Relaxed structures: PdTa2S3Se3

In a sheet of PdTa2S3Se3, a fraction x of the S atoms was replaced by Te. Every composition used one cell of 9 atoms with 3 of these sites, and the atoms and the in-plane lattice relaxed.

A sheet of PdTa2S3Se3, relaxed in PBE (Quantum ESPRESSO):
9
Lattice="9.5272 -0.0056 0 -0.5789 3.2761 0 0 0 16.786" pbc="T T F"
Se 1.448 0.256 6.467
Se 4.534 0.801 7.084
S 6.954 2.918 7.223
Ta 2.436 2.12 8.015
Pd 8.932 3.268 8.456
Ta 6.541 1.156 8.941
S 1.97 0.348 9.692
Se 4.446 2.475 9.892
S 7.481 3.011 10.311

A sheet of PdTa2TeS2Se3, relaxed in PBE (Quantum ESPRESSO):
9
Lattice="9.7179 -0.0004 0 -0.5887 3.3312 0 0 0 16.9569" pbc="T T F"
Se 1.493 0.264 6.633
Se 4.613 0.815 7.125
S 7.097 2.972 7.23
Ta 2.566 2.171 8.05
Pd 9.049 3.317 8.559
Ta 6.684 1.181 8.927
Se 4.605 2.531 9.874
Te 1.991 0.352 10.152
S 7.547 3.051 10.35

A sheet of PdTa2Te2SSe3, relaxed in PBE (Quantum ESPRESSO):
9
Lattice="9.8721 0.001 0 -0.5975 3.3814 0 0 0 17.0508" pbc="T T F"
Se 1.6 0.283 6.733
Te 7.242 3.023 6.901
Se 4.624 0.817 7.29
Ta 2.579 2.199 8.219
Pd 9.254 3.379 8.596
Ta 6.733 1.19 9.018
Se 4.686 2.571 9.97
Te 1.999 0.353 10.293
S 7.658 3.097 10.316

A sheet of PdTa2Te3Se3, relaxed in PBE (Quantum ESPRESSO):
9
Lattice="10.0016 -0.0087 0 -0.6087 3.4447 0 0 0 17.1447" pbc="T T F"
Se 1.602 0.283 6.728
Te 7.348 3.075 7.01
Se 4.646 0.821 7.266
Ta 2.6 2.236 8.17
Pd 0.026 0.005 8.643
Ta 6.74 1.191 9.034
Se 4.692 2.605 9.913
Te 2.095 0.37 10.258
Te 7.822 3.158 10.751
